Sc3Al2GaCd3O12 (Cm)

This crystal was modelled from InGaZnO4 (R3m) by replacing In by Sc, then replacing Zn by Cd, then replacing 66.7% of the Ga by Al in an ordered pattern.

How was it computed?
VASP relaxed the cell in r2SCAN, with PBE PAW potentials (O, Al, Sc_sv, Ga_d, Cd), a 520 eV cutoff, Gaussian smearing of 0.02 eV. That geometry also served for the hybrid r2SCAN0 (VASP). A copy was also relaxed with PBEsol (VASP).

Computing times, on virtual CPUs of a shared Intel Xeon server
Method | k-points | One run
r2SCAN (VASP) | 5×5×3 | 4.2 min on 6 CPUs
PBEsol (VASP) | 5×5×3 | 5 min on 2 CPUs
revTPSS (VASP) | 5×5×3 | 2.9 min on 12 CPUs
r2SCAN0 (VASP) | 3×3×2 | 11 min on 16 CPUs
One run is the wall time to compute the 21-atom cell from scratch, at fixed geometry with those k-points, plus any analysis of its bands, orbitals and charges, which differs between methods.

Where are the atoms?
The crystal is monoclinic, Cm (No. 8), with a = 5.735 Å, b = 9.933 Å, c = 9.086 Å, β = 102.1°. Its sites are O 4b (0.029, 0.333, 0.086), 2a (0.028, 0, 0.086), 4b (0.122, 0.166, 0.864), 2a (0.621, 0, 0.866), 4b (0.227, 0.327, 0.663), 2a (0.208, 0, 0.661), 4b (0.481, 0.333, 0.445), 2a (0.479, 0, 0.436); Cd 4b (0.112, 0.331, 0.327), 2a (0.104, 0, 0.328); Al 4b (0.051, 0.167, 0.652); Ga 2a (0.549, 0, 0.649); Sc 4b (0.323, 0.332, 0.965), 2a (0.321, 0, 0.968).

What does the calculation predict?
Property | Method and value
Band gap (eV) | r2SCAN gives 2.51, r2SCAN0 gives 4.59, PBEsol gives 2.03
Formation energy (eV/atom) | r2SCAN gives −2.729, PBEsol gives −2.530
Volume per atom (Å³) | r2SCAN gives 12.05, PBEsol gives 11.96
Harmonic-mean electron mass (m_e) | r2SCAN gives 0.444, PBEsol gives 0.396

In r2SCAN the gap is nearly direct in this ordered cell; the valence edge is mainly O p; the conduction edge is mainly O p, Cd s and O s.

What is known of its stability?
At 0 K, the machine-learned potential SevenNet-l3i5+D3(BJ) finds no imaginary vibration at the zone centre.